Relaxed structures: Cu2HgI4

In Cu2HgI4, one I atom in 16 was replaced by S or Br. All runs used one cell of 28 atoms, in which the atoms and the lattice relaxed.

S substituting for I in Cu2HgI4 (P-42m), 1 in 16, relaxed in r2SCAN:
28
Lattice="-6.0691 -6.0691 -6.2806 6.0619 6.0619 -6.2667 6.0184 -6.0255 -6.2737" pbc="T T T"
I 1.459 -7.506 -14.058
I 4.651 -4.592 -14.004
I 7.454 -1.418 -13.962
Cu -0.022 -9.023 -12.564
Cu 3.031 -6.055 -12.584
Cu -0.041 -2.988 -12.519
Cu 9.099 0.003 -12.512
Cu 6.277 -3.195 -12.387
I 1.413 -4.641 -11.087
I 4.67 -1.445 -11.107
I 1.421 1.421 -11.062
I -1.473 -1.473 -10.982
Hg -3.039 -9.076 -9.42
Hg 3.012 -2.995 -9.413
I -1.48 -4.559 -7.784
I -4.661 -7.458 -7.734
I 4.629 -4.618 -7.728
I 1.434 -1.368 -7.731
I 4.608 1.435 -7.689
Cu -2.998 -6.04 -6.291
Cu -0.03 -2.987 -6.311
Cu 2.83 0.259 -6.113
S 1.355 1.355 -4.914
I 1.385 -4.605 -4.814
I -1.358 -1.358 -4.763
I 4.581 -1.349 -4.833
Hg 2.696 2.696 -3.435
Hg -3 -3 -3.168

S substituting for I in Cu2HgI4 (P-42m), 1 in 16, relaxed in PBEsol:
28
Lattice="-5.9598 -5.9598 -6.1878 5.9579 5.9579 -6.184 5.9184 -5.9202 -6.1859" pbc="T T T"
I 1.426 -7.356 -13.865
I 4.599 -4.528 -13.817
I 7.308 -1.375 -13.774
Cu -0.015 -8.868 -12.383
Cu 2.991 -5.945 -12.403
Cu -0.03 -2.941 -12.343
Cu 8.938 0.009 -12.341
Cu 6.159 -3.133 -12.222
I 4.612 -1.401 -10.953
I 1.376 -4.579 -10.925
I 1.383 1.383 -10.901
I -1.424 -1.424 -10.821
Hg -2.981 -8.91 -9.282
Hg 2.968 -2.942 -9.28
I -1.436 -4.492 -7.679
I 4.57 -4.559 -7.624
I 1.392 -1.32 -7.632
I 4.545 1.389 -7.588
Cu -2.947 -5.934 -6.197
Cu -0.025 -2.927 -6.217
Cu 2.788 0.241 -6.036
I 4.519 -1.306 -4.767
S 1.314 1.314 -4.832
I 1.341 -4.542 -4.739
I -1.303 -1.303 -4.684
Hg 2.67 2.67 -3.392
Hg -2.94 -2.94 -3.119
I 1.361 -1.349 -1.438

Br substituting for I in Cu2HgI4 (P-42m), 1 in 16, relaxed in r2SCAN:
28
Lattice="-6.0575 -6.0575 -6.2695 6.1023 6.1023 -6.3547 6.0918 -6.047 -6.3121" pbc="T T T"
Hg 3.12 -2.983 -15.763
I 4.71 -4.624 -14.081
I 7.53 -1.385 -14.122
Cu 0.015 -9.062 -12.567
Cu 3.07 -6.039 -12.617
Cu 6.168 -3.027 -12.617
Cu 3.088 0.025 -12.609
I 4.718 -1.412 -11.155
I 1.457 -4.615 -11.136
I 1.465 1.465 -11.146
Hg 3.064 -2.972 -9.451
I -1.43 -4.645 -7.77
I 4.671 -4.63 -7.788
I 1.423 -1.382 -7.769
I 7.504 -1.42 -7.812
I 4.662 1.438 -7.81
I 7.519 4.681 -7.83
Cu 6.106 3.058 -6.359
Cu 3.047 -6.043 -6.317
Cu 0.008 -3.022 -6.304
Cu 3.02 0.076 -6.305
Br 1.532 1.532 -4.948
I 4.648 4.648 -4.88
I 1.432 -4.634 -4.824
I -1.373 -1.373 -4.817
I 4.635 -1.374 -4.843
Hg 3.037 3.037 -3.196
Hg -2.991 -2.991 -3.15

Br substituting for I in Cu2HgI4 (P-42m), 1 in 16, relaxed in PBEsol:
28
Lattice="-5.9535 -5.9535 -6.1897 6.0011 6.0011 -6.2805 5.9884 -5.9408 -6.2351" pbc="T T T"
Hg 3.068 -2.925 -15.572
I 4.649 -4.559 -13.914
Cu 3.02 -5.933 -12.462
Cu 6.063 -2.966 -12.468
Cu 3.04 0.03 -12.457
Cu 0.018 -8.902 -12.412
I 1.416 -4.552 -10.994
I 4.659 -1.365 -11.013
I 1.425 1.425 -11.007
I 7.39 1.428 -11.04
Hg 3.016 -2.921 -9.337
I 1.383 -7.336 -7.679
I -1.386 -4.585 -7.677
I 4.608 -4.567 -7.693
I 7.357 -1.373 -7.723
I 1.381 -1.339 -7.679
I 4.606 1.396 -7.724
Cu 6.002 3.008 -6.281
Cu 2.995 -5.939 -6.236
Cu 0.008 -2.968 -6.227
Cu 2.975 0.074 -6.233
Br 1.498 1.498 -4.895
I -1.333 -1.333 -4.752
I 4.576 -1.329 -4.778
I 4.591 4.591 -4.817
Hg 2.986 2.986 -3.158
Hg -2.942 -2.942 -3.107
I 1.374 -1.38 -1.458
